NaTlSeS2 (Cc)

NaTlSeS2 was modelled from NaTlS3 (Cm) by replacing 33.3% of the S by Se in an ordered pattern.

How was it computed?
Structure relaxed by PBEsol in our DFT code. Also run on that structure: the hybrid HSE06 (VASP). Relaxed separately: the machine-learned potential PET-MAD-S 1.6.

Computing times, on virtual CPUs of a shared AMD EPYC server
Method | k-points | One run
PBEsol (our DFT code) | 5×5×5 | 66 s on 1 CPU
r2SCAN (our DFT code) | 5×5×5 | 58 s on 1 CPU
TASK (GPAW) | 5×5×5 | not given
HSE06 (VASP) | 3×3×3 | not given
PET-MAD-S 1.6 | n/a | under 1 s on 1 CPU
One run is the wall time to compute the 10-atom cell from scratch, at fixed geometry with those k-points, plus any analysis of its bands, orbitals and charges, which differs between methods.

Spin-orbit coupling is left out of the properties listed below, though the crystal holds Tl. The formation energy's elemental references include the S8 molecule.

What does the calculation predict?
Property | PBEsol | HSE06 | PET-MAD-S 1.6
Band gap (eV) | 0.82 | 1.52 | n/a
Formation energy (eV/atom) | −0.412 | n/a | −0.550
Volume per atom (Å³) | 25.67 | n/a | 27.47
Bulk modulus (GPa) | 21 | n/a | 19

In PBEsol the gap is indirect; the valence edge is mainly S p and Se p; the conduction edge is mainly S p and Tl p.

What is known of its stability?
At 0 K, PBEsol finds no imaginary vibration at the zone centre. Its PBEsol energy of mixing from NaTlS3 and NaTlSe3 in the Cm structure is +17 meV/atom.

Where are the atoms?
The crystal is monoclinic (Cc). Its primitive cell in fractional coordinates:
a, b, c = 6.241, 6.241, 7.872 Å; α, β, γ = 75.72°, 106.12°, 70.2°
Na 0.0102 0.9808 0.9888
Na 0.4696 0.0215 0.4888
S 0.6912 0.7358 0.9553
S 0.1911 0.7359 0.4553
S 0.2968 0.5285 0.296
S 0.3245 0.0009 0.796
Se 0.7895 0.5151 0.7729
Se 0.788 0.0166 0.2729
Tl 0.8227 0.4523 0.3868
Tl 0.3392 0.4358 0.8868